Relaxed structures: K2MgZrS4

In K2MgZrS4, every Mg atom was replaced by Ca or Zn. Each began in the structure of K2MgZrS4, and the atoms and the lattice relaxed within its symmetry.

K2MgZrS4 (P2/m), relaxed in WC (Quantum ESPRESSO):
{"group": "P2/m", "cell": {"a": 6.596, "b": 3.799, "c": 7.518, "beta": 107.22}, "sites": [["K", "1a", 0, 0, 0], ["K", "1e", 0.5, 0.5, 0], ["Mg", "1f", 0, 0.5, 0.5], ["S", "2m", 0.2383, 0, 0.6912], ["S", "2n", 0.2758, 0.5, 0.3021], ["Zr", "1g", 0.5, 0, 0.5]]}

K2MgZrS4 (P2/m), relaxed in vdW-DF3-opt1 (Quantum ESPRESSO):
{"group": "P2/m", "cell": {"a": 6.587, "b": 3.799, "c": 7.492, "beta": 107.24}, "sites": [["K", "1a", 0, 0, 0], ["K", "1e", 0.5, 0.5, 0], ["Mg", "1f", 0, 0.5, 0.5], ["S", "2m", 0.2379, 0, 0.6925], ["S", "2n", 0.2742, 0.5, 0.3009], ["Zr", "1g", 0.5, 0, 0.5]]}

K2MgZrS4 (P2/m), relaxed in LDA (CP2K):
{"group": "P2/m", "cell": {"a": 6.557, "b": 3.769, "c": 7.403, "beta": 107.42}, "sites": [["K", "1a", 0, 0, 0], ["K", "1e", 0.5, 0.5, 0], ["Mg", "1f", 0, 0.5, 0.5], ["S", "2m", 0.2402, 0, 0.6939], ["S", "2n", 0.2767, 0.5, 0.2998], ["Zr", "1g", 0.5, 0, 0.5]]}

K2CaZrS4 (P2/m), relaxed in PBEsol (our DFT code):
{"group": "P2/m", "cell": {"a": 6.861, "b": 3.893, "c": 7.528, "beta": 107.05}, "sites": [["Ca", "1f", 0, 0.5, 0.5], ["K", "1a", 0, 0, 0], ["K", "1e", 0.5, 0.5, 0], ["S", "2m", 0.2596, 0, 0.7007], ["S", "2n", 0.2868, 0.5, 0.3025], ["Zr", "1g", 0.5, 0, 0.5]]}

K2CaZrS4 (P2/m), relaxed in r2SCAN (our DFT code):
{"group": "P2/m", "cell": {"a": 6.935, "b": 3.941, "c": 7.602, "beta": 107.09}, "sites": [["Ca", "1f", 0, 0.5, 0.5], ["K", "1a", 0, 0, 0], ["K", "1e", 0.5, 0.5, 0], ["S", "2m", 0.2599, 0, 0.6996], ["S", "2n", 0.2869, 0.5, 0.303], ["Zr", "1g", 0.5, 0, 0.5]]}

K2CaZrS4 (P2/m), relaxed in LDA (CP2K):
{"group": "P2/m", "cell": {"a": 6.788, "b": 3.852, "c": 7.412, "beta": 107.13}, "sites": [["Ca", "1f", 0, 0.5, 0.5], ["K", "1a", 0, 0, 0], ["K", "1e", 0.5, 0.5, 0], ["S", "2m", 0.26, 0, 0.7032], ["S", "2n", 0.286, 0.5, 0.3004], ["Zr", "1g", 0.5, 0, 0.5]]}

K2ZnZrS4 (P2/m), unstable to distortion according to a learned potential, relaxed in PBEsol (our DFT code):
{"group": "P2/m", "cell": {"a": 6.672, "b": 3.721, "c": 7.529, "beta": 108.39}, "sites": [["K", "1a", 0, 0, 0], ["K", "1e", 0.5, 0.5, 0], ["S", "2m", 0.2249, 0, 0.6781], ["S", "2n", 0.2819, 0.5, 0.2958], ["Zn", "1f", 0, 0.5, 0.5], ["Zr", "1g", 0.5, 0, 0.5]]}

K2ZnZrS4 (P2/m), unstable to distortion according to a learned potential, relaxed in r2SCAN (our DFT code):
{"group": "P2/m", "cell": {"a": 6.729, "b": 3.76, "c": 7.608, "beta": 108.34}, "sites": [["K", "1a", 0, 0, 0], ["K", "1e", 0.5, 0.5, 0], ["S", "2m", 0.2259, 0, 0.6783], ["S", "2n", 0.2824, 0.5, 0.2967], ["Zn", "1f", 0, 0.5, 0.5], ["Zr", "1g", 0.5, 0, 0.5]]}

K2ZnZrS4 (P2/m), unstable to distortion according to a learned potential, relaxed in WC (Quantum ESPRESSO):
{"group": "P2/m", "cell": {"a": 6.669, "b": 3.721, "c": 7.529, "beta": 108.37}, "sites": [["K", "1a", 0, 0, 0], ["K", "1e", 0.5, 0.5, 0], ["S", "2m", 0.2249, 0, 0.6785], ["S", "2n", 0.2817, 0.5, 0.2956], ["Zn", "1f", 0, 0.5, 0.5], ["Zr", "1g", 0.5, 0, 0.5]]}

K2ZnZrS4 (P2/m), unstable to distortion according to a learned potential, relaxed in vdW-DF3-opt1 (Quantum ESPRESSO):
{"group": "P2/m", "cell": {"a": 6.668, "b": 3.726, "c": 7.504, "beta": 108.38}, "sites": [["K", "1a", 0, 0, 0], ["K", "1e", 0.5, 0.5, 0], ["S", "2m", 0.2258, 0, 0.6811], ["S", "2n", 0.281, 0.5, 0.2945], ["Zn", "1f", 0, 0.5, 0.5], ["Zr", "1g", 0.5, 0, 0.5]]}

K2ZnZrS4 (P2/m), unstable to distortion according to a learned potential, relaxed in LDA (CP2K):
{"group": "P2/m", "cell": {"a": 6.589, "b": 3.685, "c": 7.408, "beta": 108.37}, "sites": [["K", "1a", 0, 0, 0], ["K", "1e", 0.5, 0.5, 0], ["S", "2m", 0.2248, 0, 0.6806], ["S", "2n", 0.28, 0.5, 0.2947], ["Zn", "1f", 0, 0.5, 0.5], ["Zr", "1g", 0.5, 0, 0.5]]}
